Computed properties of KCdInCl6 (P312)

This crystal was modelled from RbCdInCl6 (P312) by replacing Rb by K.

Method
We optimised the atoms and lattice with plane-wave PBEsol in VASP, keeping the symmetry. We then ran the hybrid HSE06 (VASP) on the result. For comparison we relaxed it with the machine-learned potential PET-MAD-S 1.6+D3(BJ) and r2SCAN (VASP).

Computing times, on virtual CPUs of a shared Intel Xeon server
Method | k-points | One run
PBEsol (VASP) | 4×4×4 | 87 s on 1 CPU
r2SCAN (VASP) | 4×4×4 | 3 min on 1 CPU
DD-r2SCANH (VASP) | 2×2×2 | 4.8 min on 2 CPUs
HSE06 (VASP) | 3×3×3 | 5.7 min on 16 CPUs
PET-MAD-S 1.6+D3(BJ) | n/a | under 1 s on 1 CPU
One run is the wall time to compute the 9-atom cell from scratch, at fixed geometry with those k-points, plus any analysis of its bands, orbitals and charges, which differs between methods. One run of DD-r2SCANH (VASP) leaves out the run for its permittivity. Semilocal runs correct the energies, forces and stresses of HSE06 (VASP) for a coarse k-mesh, and a single run's time leaves them out.

The HSE06 k-mesh is coarse, which can put its gap about 0.05 eV off.

Structure
data_KCdInCl6
_symmetry_space_group_name_H-M 'P312'
_symmetry_Int_Tables_number 149
_cell_length_a 6.666
_cell_length_b 6.666
_cell_length_c 6.826
_cell_angle_alpha 90
_cell_angle_beta 90
_cell_angle_gamma 120
loop_
_atom_site_label
_atom_site_fract_x
_atom_site_fract_y
_atom_site_fract_z
Cl1 0.6368 0.0107 0.2851
K1 0 0 0
Cd1 0.3333 0.6667 0.5
In1 0.6667 0.3333 0.5

K has 6 Cl at 3.13 Å; Cd has 6 Cl at 2.62 Å; In has 6 Cl at 2.53 Å.

Stability
At 0 K, PBEsol finds no imaginary vibration at the zone centre.

Properties
Property | PBEsol | HSE06 | PET-MAD-S 1.6+D3(BJ) | r2SCAN
Band gap (eV) | 3.57 | 5.07 | n/a | 4.24
Formation energy (eV/atom) | −1.363 | n/a | −1.661 | −1.585
Volume per atom (Å³) | 29.18 | n/a | 28.54 | 29.48
Mean static permittivity | 6.7 | n/a | n/a | n/a
Bulk modulus (GPa) | 17 | n/a | 20 | 19
Harmonic-mean electron mass (m_e) | 0.575 | 0.571 | n/a | 0.634

In PBEsol the gap is nearly direct; the valence edge is mainly Cl p; the conduction edge is mainly In s and Cl p. The hybrid DD-r2SCANH in the program VASP disagrees on the band gap, giving 6.91 eV.